Relaxed structures: Ge2As2Te5

One point defect at a time was put into Ge2As2Te5: Te-on-Ge antisite; As vacancy; Te vacancy (next to 3 As). The perfect cell has 36 atoms. Its lattice was held, and the atoms relaxed.

A neutral Te-on-Ge antisite in Ge2As2Te5 (P-3m1), 36-atom cell, relaxed in rVV10:
{"group": "P3m1", "cell": {"a": 8.448, "c": 16.921}, "sites": [["As", "1b", "1/3", "2/3", 0.1791], ["As", "1b", "1/3", "2/3", 0.8196], ["As", "3d", 0.3307, 0.1654, 0.1726], ["As", "3d", 0.3391, 0.1696, 0.8292], ["Ge", "1c", "2/3", "1/3", 0.3857], ["Ge", "3d", 0.0022, 0.5011, 0.6087], ["Ge", "3d", 0.1677, 0.3354, 0.3905], ["Te", "1a", 0, 0, 0.2894], ["Te", "1a", 0, 0, 0.6025], ["Te", "1a", 0, 0, 0.9189], ["Te", "1b", "1/3", "2/3", 0.5006], ["Te", "1c", "2/3", "1/3", 0.0816], ["Te", "1c", "2/3", "1/3", 0.7129], ["Te", "3d", 0.003, 0.5015, 0.288], ["Te", "3d", 0.1662, 0.3324, 0.0834], ["Te", "3d", 0.1719, 0.3438, 0.7151], ["Te", "3d", 0.3485, 0.1743, 0.4965], ["Te", "3d", 0.5021, 0.0041, 0.9191]]}

A neutral As vacancy in Ge2As2Te5 (P-3m1), 36-atom cell, relaxed in rVV10:
{"group": "P3m1", "cell": {"a": 8.448, "c": 16.921}, "sites": [["As", "1b", "1/3", "2/3", 0.1873], ["As", "3d", 0.3324, 0.1662, 0.1661], ["As", "3d", 0.3442, 0.1721, 0.8427], ["Ge", "1a", 0, 0, 0.6252], ["Ge", "1c", "2/3", "1/3", 0.4056], ["Ge", "3d", 0.006, 0.503, 0.6179], ["Ge", "3d", 0.1652, 0.3304, 0.3914], ["Te", "1a", 0, 0, 0.2777], ["Te", "1a", 0, 0, 0.9287], ["Te", "1b", "1/3", "2/3", 0.4892], ["Te", "1c", "2/3", "1/3", 0.0716], ["Te", "1c", "2/3", "1/3", 0.7104], ["Te", "3d", 0.0013, 0.5006, 0.2796], ["Te", "3d", 0.0084, 0.5042, 0.9195], ["Te", "3d", 0.1674, 0.3347, 0.0754], ["Te", "3d", 0.1685, 0.337, 0.7101], ["Te", "3d", 0.3315, 0.1658, 0.4909]]}
